Relaxed structures: DySBr

Sheets with different numbers of (001) layers were taken from layered DySBr, stacked as in the bulk. Each sheet stands free in vacuum, and its atoms and in-plane lattice relaxed.

DySBr (Pmmn), spin-polarized, relaxed in rVV10:
{"group": "Pmmn", "origin": 2, "cell": {"a": 4.1, "b": 5.42, "c": 7.896}, "sites": [["Br", "2b", 0.25, 0.75, 0.394], ["Dy", "2a", 0.25, 0.25, 0.8543], ["S", "2b", 0.25, 0.75, 0.9116]]}

DySBr (Pmmn), spin-polarized, relaxed in r2SCAN+D3(BJ):
{"group": "Pmmn", "origin": 2, "cell": {"a": 4.049, "b": 5.373, "c": 8.018}, "sites": [["Br", "2b", 0.25, 0.75, 0.3834], ["Dy", "2a", 0.25, 0.25, 0.8586], ["S", "2b", 0.25, 0.75, 0.9137]]}

A sheet of DySBr (Pmmn), 1 layer, spin-polarized, relaxed in rVV10:
6
Lattice="5.3938 0 0 0 4.0682 0 0 0 19.2212" pbc="T T F"
Br 0 2.034 6.46
Dy 0 0 8.439
S 2.697 0 8.919
S 0 2.034 10.302
Dy 2.697 2.034 10.782
Br 2.697 0 12.761

A sheet of DySBr (Pmmn), 1 layer, spin-polarized, relaxed in r2SCAN+D3(BJ):
6
Lattice="5.3528 0 0 0 4.0311 0 0 0 19.2212" pbc="T T F"
Br 0 2.016 6.498
Dy 0 0 8.456
S 2.676 0 8.93
S 0 2.016 10.291
Dy 2.676 2.016 10.766
Br 2.676 0 12.723

A sheet of DySBr (Pmmn), 2 layers, spin-polarized, relaxed in r2SCAN+D3(BJ):
12
Lattice="5.3626 0 0 0 4.0394 0 0 0 27.1172" pbc="T T F"
Br 0 2.02 6.42
Dy 0 0 8.374
S 2.681 0 8.835
S 0 2.02 10.207
Dy 2.681 2.02 10.664
Br 2.681 0 12.608
Br 0 2.02 14.509
Dy 0 0 16.453
S 2.681 0 16.91
S 0 2.02 18.282
Dy 2.681 2.02 18.743
Br 2.681 0 20.697
